Relaxed structures: Ge2Si9C

In Ge2Si9C, one Ge atom in 6 (next to 3 C and 1 Si) was replaced by In or Bi. All runs used one cell of 36 atoms, in which the atoms and the lattice relaxed.

In substituting for Ge (next to 3 C and 1 Si) in Ge2Si9C (P3m1), 1 in 6, relaxed in PBEsol (VASP):
{"group": "P31m", "cell": {"a": 6.487, "c": 18.778}, "sites": [["C", "3c", 0, 0.3688, 0.9723], ["Ge", "2b", "1/3", "2/3", 0.0046], ["Ge", "3c", 0, 0.3295, 0.6498], ["In", "1a", 0, 0, 0.0059], ["Si", "1a", 0, 0, 0.1422], ["Si", "1a", 0, 0, 0.3501], ["Si", "1a", 0, 0, 0.4758], ["Si", "1a", 0, 0, 0.7019], ["Si", "1a", 0, 0, 0.8276], ["Si", "2b", "1/3", "2/3", 0.1349], ["Si", "2b", "1/3", "2/3", 0.3536], ["Si", "2b", "1/3", "2/3", 0.479], ["Si", "2b", "1/3", "2/3", 0.6965], ["Si", "2b", "1/3", "2/3", 0.8203], ["Si", "3c", 0, 0.3308, 0.5224], ["Si", "3c", 0, 0.3367, 0.1819], ["Si", "3c", 0, 0.3368, 0.3075], ["Si", "3c", 0, 0.3422, 0.8723]]}

Bi substituting for Ge (next to 3 C and 1 Si) in Ge2Si9C (P3m1), 1 in 6, relaxed in PBEsol (VASP):
{"group": "P31m", "cell": {"a": 6.533, "c": 18.686}, "sites": [["Bi", "1a", 0, 0, 0.0001], ["C", "3c", 0, 0.3984, 0.9713], ["Ge", "2b", "1/3", "2/3", 0.0045], ["Ge", "3c", 0, 0.3271, 0.6508], ["Si", "1a", 0, 0, 0.1444], ["Si", "1a", 0, 0, 0.3498], ["Si", "1a", 0, 0, 0.4761], ["Si", "1a", 0, 0, 0.7049], ["Si", "1a", 0, 0, 0.8328], ["Si", "2b", "1/3", "2/3", 0.1347], ["Si", "2b", "1/3", "2/3", 0.3534], ["Si", "2b", "1/3", "2/3", 0.4797], ["Si", "2b", "1/3", "2/3", 0.6956], ["Si", "2b", "1/3", "2/3", 0.8198], ["Si", "3c", 0, 0.3302, 0.5225], ["Si", "3c", 0, 0.3365, 0.3079], ["Si", "3c", 0, 0.3387, 0.1814], ["Si", "3c", 0, 0.3502, 0.8716]]}
